Relaxed structures: Sr2Bi2O5

In Sr2Bi2O5, one Bi atom in 8 (site 1 of 2) was replaced by Ge or Sb. All runs used one cell of 36 atoms, in which the atoms and the lattice relaxed.

Sr2Bi2O5 (Pnma), relaxed in HSE06 (our DFT code):
{"group": "Pnma", "cell": {"a": 14.555, "b": 6.168, "c": 7.682}, "sites": [["Bi", "4c", 0.1812, 0.75, 0.382], ["Bi", "4c", 0.1885, 0.75, 0.8713], ["O", "4c", 0.2376, 0.75, 0.1287], ["O", "8d", 0.0855, 0.511, 0.3675], ["O", "8d", 0.0921, 0.5117, 0.8819], ["Sr", "4c", 0.0528, 0.25, 0.1236], ["Sr", "4c", 0.066, 0.25, 0.6267]]}

Sr2Bi2O5 (Pnma), relaxed in SG4 (VASP):
{"group": "Pnma", "cell": {"a": 14.24, "b": 6.164, "c": 7.649}, "sites": [["Bi", "4c", 0.1863, 0.75, 0.3845], ["Bi", "4c", 0.193, 0.75, 0.8672], ["O", "4c", 0.2452, 0.75, 0.1276], ["O", "8d", 0.0873, 0.5083, 0.3677], ["O", "8d", 0.0931, 0.5094, 0.8817], ["Sr", "4c", 0.0531, 0.25, 0.1234], ["Sr", "4c", 0.0657, 0.25, 0.6264]]}

Sr2Bi2O5 (Pnma), relaxed in r2SCAN+rVV10 (our DFT code):
{"group": "Pnma", "cell": {"a": 14.201, "b": 6.167, "c": 7.621}, "sites": [["Bi", "4c", 0.1863, 0.75, 0.3852], ["Bi", "4c", 0.1931, 0.75, 0.8669], ["O", "4c", 0.2441, 0.75, 0.1278], ["O", "8d", 0.0876, 0.5097, 0.3677], ["O", "8d", 0.0935, 0.5107, 0.8817], ["Sr", "4c", 0.0539, 0.25, 0.1232], ["Sr", "4c", 0.0655, 0.25, 0.6267]]}

Sr2Bi2O5 (Pnma), relaxed in HSEsol (our DFT code):
{"group": "Pnma", "cell": {"a": 14.23, "b": 6.111, "c": 7.589}, "sites": [["Bi", "4c", 0.1843, 0.75, 0.3839], ["Bi", "4c", 0.1913, 0.75, 0.8688], ["O", "4c", 0.2408, 0.75, 0.1282], ["O", "8d", 0.0867, 0.5103, 0.3678], ["O", "8d", 0.0929, 0.5111, 0.8816], ["Sr", "4c", 0.0533, 0.25, 0.1234], ["Sr", "4c", 0.0656, 0.25, 0.6267]]}

Ge substituting for Bi (site 1 of 2) in Sr2Bi2O5 (Pnma), 1 in 8, spin-polarized, relaxed in HSE06 (our DFT code):
36
Lattice="0 6.1467 0 0.0455 0 7.6564 14.471 0 0.0852" pbc="T T T"
O 13.159 0.07 0.936
Sr 0.821 1.537 0.899
O 13.159 3.003 0.936
O 3.478 4.61 0.904
Bi 11.761 1.537 1.036
Bi 9.823 4.61 0.966
O 8.424 3.144 1.102
Sr 6.197 4.61 1.062
O 8.424 6.076 1.102
O 1.267 3.152 2.757
O 1.267 6.069 2.757
Bi 2.687 4.61 2.861
O 10.661 4.61 2.898
Sr 13.574 4.61 2.891
Sr 8.017 1.537 2.953
O 5.828 0.129 3.059
O 5.828 2.945 3.059
Ge 4.781 1.537 3.227
Sr 1.008 1.537 4.713
O 3.912 1.537 4.803
Bi 11.87 1.537 4.777
O 8.559 3.147 4.804
O 8.559 6.073 4.804
O 13.261 0.066 4.88
O 13.261 3.007 4.88
Sr 6.461 4.61 4.885
Bi 9.974 4.61 4.879
Bi 2.805 4.61 6.587
O 6.012 0.07 6.744
O 11.05 1.537 6.728
O 6.012 3.003 6.744
O 1.407 3.14 6.676
Sr 13.768 4.61 6.741
O 1.407 6.08 6.676
Bi 4.613 1.537 6.849
Sr 8.204 1.537 6.771

Ge substituting for Bi (site 1 of 2) in Sr2Bi2O5 (Pnma), 1 in 8, spin-polarized, relaxed in PBEsol (our DFT code):
36
Lattice="0 6.1249 0 0.0451 0 7.5986 14.1709 0 0.0855" pbc="T T T"
O 12.875 0.054 0.935
Sr 0.804 1.531 0.902
O 12.875 3.008 0.935
O 3.5 4.594 0.895
Bi 9.69 4.594 0.933
Sr 6.095 4.594 1.046
Bi 11.461 1.531 1.065
O 8.273 3.117 1.086
O 8.273 6.07 1.086
O 1.244 3.125 2.746
O 1.244 6.063 2.746
Sr 7.843 1.531 2.923
Bi 2.682 4.594 2.862
O 10.561 4.594 2.878
Sr 13.284 4.594 2.881
O 5.685 0.116 3.023
O 5.685 2.946 3.023
Ge 4.616 1.531 3.175
Sr 0.994 1.531 4.683
Bi 11.569 1.531 4.731
O 3.728 1.531 4.761
O 8.384 3.121 4.753
Sr 6.321 4.594 4.837
O 8.384 6.066 4.753
O 12.972 0.047 4.857
O 12.972 3.016 4.857
Bi 9.816 4.594 4.862
Bi 2.807 4.594 6.509
O 1.395 3.111 6.633
O 1.395 6.077 6.633
O 5.879 0.052 6.688
Sr 8.036 1.531 6.711
O 10.708 1.531 6.69
O 5.879 3.01 6.688
Sr 13.497 4.594 6.703
Bi 4.465 1.531 6.825

Ge substituting for Bi (site 1 of 2) in Sr2Bi2O5 (Pnma), 1 in 8, spin-polarized, relaxed in r2SCAN (our DFT code):
36
Lattice="0 6.162 0 0.0476 0 7.6429 14.3067 0 0.0899" pbc="T T T"
O 12.999 0.066 0.938
Sr 0.821 1.541 0.898
O 12.999 3.015 0.938
O 3.49 4.622 0.899
Bi 9.755 4.622 0.953
Bi 11.592 1.541 1.057
O 8.344 3.148 1.102
Sr 6.138 4.622 1.064
O 8.344 6.095 1.102
O 1.26 3.155 2.753
O 1.26 6.088 2.753
Sr 7.925 1.541 2.95
Bi 2.69 4.622 2.867
O 10.609 4.622 2.897
Sr 13.41 4.622 2.893
O 5.741 0.13 3.054
O 5.741 2.951 3.054
Ge 4.685 1.541 3.215
Sr 1.01 1.541 4.705
O 3.814 1.541 4.798
Bi 11.703 1.541 4.762
O 8.468 3.152 4.79
O 8.468 6.091 4.79
O 13.102 0.061 4.882
O 13.102 3.02 4.882
Sr 6.376 4.622 4.874
Bi 9.894 4.622 4.887
Bi 2.816 4.622 6.555
O 5.938 0.066 6.734
O 10.864 1.541 6.724
O 5.938 3.015 6.734
O 1.409 3.143 6.665
Sr 13.616 4.622 6.738
O 1.409 6.1 6.665
Sr 8.12 1.541 6.758
Bi 4.53 1.541 6.863

Ge substituting for Bi (site 1 of 2) in Sr2Bi2O5 (Pnma), 1 in 8, spin-polarized, relaxed in r2SCAN+rVV10 (our DFT code):
36
Lattice="0 6.1456 0 0.0464 0 7.5921 14.1291 0 0.0882" pbc="T T T"
O 12.826 0.064 0.934
Sr 0.818 1.536 0.894
O 12.826 3.008 0.934
O 3.471 4.609 0.889
Bi 9.673 4.609 0.932
Bi 11.419 1.536 1.065
O 8.261 3.138 1.089
Sr 6.079 4.609 1.055
O 8.261 6.08 1.089
O 1.256 3.144 2.738
O 1.256 6.074 2.738
Sr 7.836 1.536 2.926
Bi 2.686 4.609 2.858
O 10.512 4.609 2.88
Sr 13.246 4.609 2.875
O 5.656 0.128 3.024
O 5.656 2.945 3.024
Ge 4.599 1.536 3.186
Sr 0.994 1.536 4.675
Bi 11.525 1.536 4.718
O 12.923 0.058 4.849
O 3.737 1.536 4.772
O 12.923 3.015 4.849
O 8.37 3.142 4.755
Sr 6.287 4.609 4.837
O 8.37 6.076 4.755
Bi 9.796 4.609 4.866
Bi 2.807 4.609 6.495
O 1.4 3.133 6.62
O 1.4 6.086 6.62
O 5.85 0.064 6.69
Sr 8.012 1.536 6.708
O 10.697 1.536 6.681
O 5.85 3.009 6.69
Sr 13.44 4.609 6.695
Bi 4.443 1.536 6.841

Sb substituting for Bi (site 1 of 2) in Sr2Bi2O5 (Pnma), 1 in 8, relaxed in HSE06 (our DFT code):
36
Lattice="0 6.1546 0 0.0294 0 7.6716 14.554 0 0.0549" pbc="T T T"
O 13.23 0.071 0.934
Sr 0.808 1.539 0.928
O 13.23 3.006 0.934
O 3.463 4.616 0.946
Bi 11.83 1.539 1.03
Sr 6.287 4.616 1.024
Bi 9.899 4.616 0.953
O 8.501 3.147 1.077
O 8.501 6.085 1.077
O 1.236 3.154 2.798
O 1.236 6.078 2.798
Sb 4.63 1.539 2.935
Sr 8.075 1.539 2.947
Bi 2.647 4.616 2.894
O 10.728 4.616 2.893
Sr 13.617 4.616 2.895
O 5.923 0.109 3.008
O 5.923 2.968 3.008
Sr 0.964 1.539 4.766
O 3.924 1.539 4.777
Bi 11.925 1.539 4.785
O 8.622 3.15 4.799
O 8.622 6.082 4.799
O 13.319 0.067 4.889
O 13.319 3.01 4.889
Sr 6.518 4.616 4.851
Bi 10.032 4.616 4.874
Bi 2.784 4.616 6.641
O 6.053 0.068 6.722
O 11.112 1.539 6.734
O 6.053 3.009 6.722
O 1.382 3.146 6.721
O 1.382 6.086 6.721
Bi 4.652 1.539 6.793
Sr 8.249 1.539 6.762
Sr 13.826 4.616 6.754

Sb substituting for Bi (site 1 of 2) in Sr2Bi2O5 (Pnma), 1 in 8, relaxed in PBEsol (our DFT code):
36
Lattice="0 6.1354 0 0.0239 0 7.612 14.2304 0 0.0453" pbc="T T T"
O 12.927 0.055 0.92
Sr 0.792 1.534 0.927
O 12.927 3.012 0.92
O 3.498 4.602 0.94
Bi 9.74 4.602 0.918
Bi 11.511 1.534 1.046
Sr 6.153 4.602 1.006
O 8.327 3.12 1.061
O 8.327 6.083 1.061
O 1.219 3.128 2.783
O 1.219 6.075 2.783
Sb 4.46 1.534 2.868
Sr 7.887 1.534 2.917
Bi 2.645 4.602 2.898
O 10.604 4.602 2.869
Sr 13.308 4.602 2.871
O 5.769 0.095 2.975
O 5.769 2.973 2.975
Sr 0.952 1.534 4.733
O 3.708 1.534 4.717
Bi 11.6 1.534 4.723
O 8.437 3.125 4.75
Sr 6.369 4.602 4.799
O 8.437 6.078 4.75
O 13.006 0.049 4.85
O 13.006 3.019 4.85
Bi 9.864 4.602 4.859
Bi 2.783 4.602 6.565
O 5.897 0.049 6.656
Bi 4.481 1.534 6.748
Sr 8.06 1.534 6.701
O 10.747 1.534 6.682
O 5.897 3.018 6.656
O 1.366 3.119 6.676
Sr 13.523 4.602 6.7
O 1.366 6.084 6.676

Sb substituting for Bi (site 1 of 2) in Sr2Bi2O5 (Pnma), 1 in 8, relaxed in r2SCAN (our DFT code):
36
Lattice="0 6.1729 0 0.0282 0 7.6603 14.374 0 0.0531" pbc="T T T"
O 13.056 0.067 0.929
Sr 0.808 1.543 0.928
O 13.056 3.019 0.929
O 3.482 4.63 0.945
Bi 9.815 4.63 0.938
Bi 11.646 1.543 1.044
Sr 6.207 4.63 1.022
O 8.407 3.152 1.076
O 8.407 6.107 1.076
O 1.228 3.16 2.795
O 1.228 6.1 2.795
Sb 4.534 1.543 2.909
Sr 7.981 1.543 2.943
Bi 2.648 4.63 2.904
O 10.66 4.63 2.891
Sr 13.437 4.63 2.892
O 5.833 0.108 3.005
O 5.833 2.978 3.005
Sr 0.966 1.543 4.76
O 3.805 1.543 4.754
Bi 11.741 1.543 4.766
O 8.526 3.156 4.788
Sr 6.429 4.63 4.838
O 8.526 6.103 4.788
O 13.143 0.062 4.886
O 13.143 3.024 4.886
Bi 9.946 4.63 4.884
Bi 2.792 4.63 6.616
O 5.964 0.063 6.706
Sr 8.151 1.543 6.75
O 10.908 1.543 6.727
O 5.964 3.023 6.706
O 1.381 3.151 6.714
Sr 13.652 4.63 6.746
O 1.381 6.109 6.714
Bi 4.554 1.543 6.788

Sb substituting for Bi (site 1 of 2) in Sr2Bi2O5 (Pnma), 1 in 8, relaxed in SG4 (VASP):
36
Lattice="0 6.1521 0 0.0229 0 7.6374 14.2297 0 0.0435" pbc="T T T"
O 12.922 0.058 0.924
Sr 0.799 1.538 0.932
O 12.922 3.019 0.924
O 3.492 4.614 0.942
Bi 9.75 4.614 0.921
Bi 11.504 1.538 1.047
Sr 6.153 4.614 1.007
O 8.335 3.131 1.061
O 8.335 6.098 1.061
O 1.227 3.139 2.795
O 1.227 6.09 2.795
Sb 4.452 1.538 2.876
Sr 7.893 1.538 2.924
Bi 2.654 4.614 2.907
O 10.599 4.614 2.879
Sr 13.307 4.614 2.88
O 5.764 0.097 2.982
O 5.764 2.979 2.982
Sr 0.95 1.538 4.748
O 3.711 1.538 4.73
Bi 11.588 1.538 4.737
O 8.441 3.136 4.767
Sr 6.362 4.614 4.815
O 8.441 6.092 4.767
O 12.995 0.051 4.863
O 12.995 3.025 4.863
Bi 9.869 4.614 4.874
Bi 2.787 4.614 6.587
O 5.887 0.051 6.679
Sr 8.059 1.538 6.722
O 10.749 1.538 6.704
O 5.887 3.025 6.679
O 1.369 3.129 6.697
Sr 13.514 4.614 6.72
O 1.369 6.099 6.697
Bi 4.47 1.538 6.769

Sb substituting for Bi (site 1 of 2) in Sr2Bi2O5 (Pnma), 1 in 8, relaxed in r2SCAN+rVV10 (our DFT code):
36
Lattice="0 6.1566 0 0.0261 0 7.6105 14.1866 0 0.0495" pbc="T T T"
O 12.876 0.066 0.923
Sr 0.808 1.539 0.923
O 12.876 3.013 0.923
O 3.466 4.617 0.937
Bi 9.722 4.617 0.918
Bi 11.468 1.539 1.05
Sr 6.135 4.617 1.014
O 8.315 3.142 1.063
O 8.315 6.093 1.063
O 1.225 3.149 2.781
O 1.225 6.085 2.781
Sb 4.448 1.539 2.872
Sr 7.887 1.539 2.922
Bi 2.645 4.617 2.898
O 10.553 4.617 2.873
Sr 13.265 4.617 2.871
O 5.747 0.106 2.979
O 5.747 2.972 2.979
Sr 0.95 1.539 4.73
O 3.717 1.539 4.716
Bi 11.553 1.539 4.72
O 8.424 3.147 4.757
Sr 6.335 4.617 4.802
O 8.424 6.088 4.757
O 12.954 0.059 4.85
O 12.954 3.019 4.85
Bi 9.844 4.617 4.866
Bi 2.783 4.617 6.558
O 5.867 0.061 6.662
Sr 8.036 1.539 6.703
O 10.733 1.539 6.683
O 5.867 3.017 6.662
O 1.373 3.14 6.669
Sr 13.466 4.617 6.701
O 1.373 6.094 6.669
Bi 4.456 1.539 6.753

Sb substituting for Bi (site 1 of 2) in Sr2Bi2O5 (Pnma), 1 in 8, relaxed in HSEsol (our DFT code):
36
Lattice="0 6.1005 0 0.0266 0 7.5802 14.2189 0 0.05" pbc="T T T"
O 12.913 0.068 0.921
Sr 0.799 1.525 0.919
O 12.913 2.983 0.921
O 3.43 4.575 0.935
Bi 9.716 4.575 0.924
Bi 11.518 1.525 1.032
Sr 6.147 4.575 1.008
O 8.322 3.116 1.059
O 8.322 6.035 1.059
O 1.221 3.124 2.769
O 1.221 6.027 2.769
Sb 4.482 1.525 2.878
Sr 7.896 1.525 2.909
Bi 2.627 4.575 2.875
O 10.529 4.575 2.858
Sr 13.3 4.575 2.86
O 5.771 0.105 2.966
O 5.771 2.945 2.966
Sr 0.946 1.525 4.712
O 3.775 1.525 4.711
Bi 11.606 1.525 4.711
O 8.435 3.12 4.739
O 8.435 6.031 4.739
O 12.994 0.063 4.829
O 12.994 2.988 4.829
Sr 6.358 4.575 4.786
Bi 9.84 4.575 4.832
Bi 2.762 4.575 6.546
O 5.893 0.064 6.637
O 5.893 2.986 6.637
O 1.365 3.115 6.642
O 1.365 6.036 6.642
Bi 4.496 1.525 6.721
Sr 8.055 1.525 6.677
O 10.806 1.525 6.654
Sr 13.502 4.575 6.673
